Crystal record: Sn2Si4CGe5 (P1)

The starting structure is that of SiGe (F-43m), with 1/3 of the Si replaced by Sn and 1/6 of the Ge replaced by C in one ordered arrangement.

Structure relaxed by r2SCAN in the program VASP. Relaxed separately: PBE (VASP) and the machine-learned potential PET-OMAD-S.

Computing times, on virtual CPUs of a shared server
Method | k-points | One run
r2SCAN (VASP) | 6×4×6 | not given
r2SCAN (GPAW) | 6×4×6 | 10 min on 8 CPUs
PBE (VASP) | 6×4×6 | not given
revTPSS (VASP) | 6×4×6 | not given
PET-OMAD-S | n/a | 1.9 s on 1 CPU
One run is the wall time to compute the 12-atom cell from scratch, at fixed geometry with those k-points, plus any analysis of its bands, orbitals and charges, which differs between methods.

To within 0.02 Å, the relaxed crystal has the higher symmetry Cm. In a test of crystals so near a higher symmetry, about one in twenty had stopped over 1 meV per atom short of its minimum. The formation energy's elemental references include diamond-cubic C.

The crystal is triclinic (P1). Its primitive cell in fractional coordinates:
a, b, c = 3.925, 6.797, 10.327 Å; α, β, γ = 108.56°, 79.04°, 90°
C 0.8814 0.0887 0.2371
Si 0.9817 0.0049 0.0359
Si 0.6689 0.6779 0.663
Si 0.5006 0.5069 0.998
Si 0.8444 0.8605 0.3113
Ge 0.5388 0.8062 0.9215
Ge 0.2057 0.471 0.5896
Ge 0.025 0.2952 0.9492
Ge 0.7211 0.9412 0.5584
Ge 0.3792 0.6448 0.2416
Sn 0.3435 0.2902 0.3131
Sn 0.1596 0.1626 0.6813

Property | r2SCAN | PBE | PET-OMAD-S
Formation energy (eV/atom) | 0.175 | 0.183 | 0.158
Volume per atom (Å³) | 21.32 | 21.96 | 21.11
Bulk modulus (GPa) | n/a | n/a | 73

It has no band gap in r2SCAN.

At 0 K, PET-OMAD-S finds no imaginary vibration in a supercell of 48 atoms. In r2SCAN it is unstable against its elements.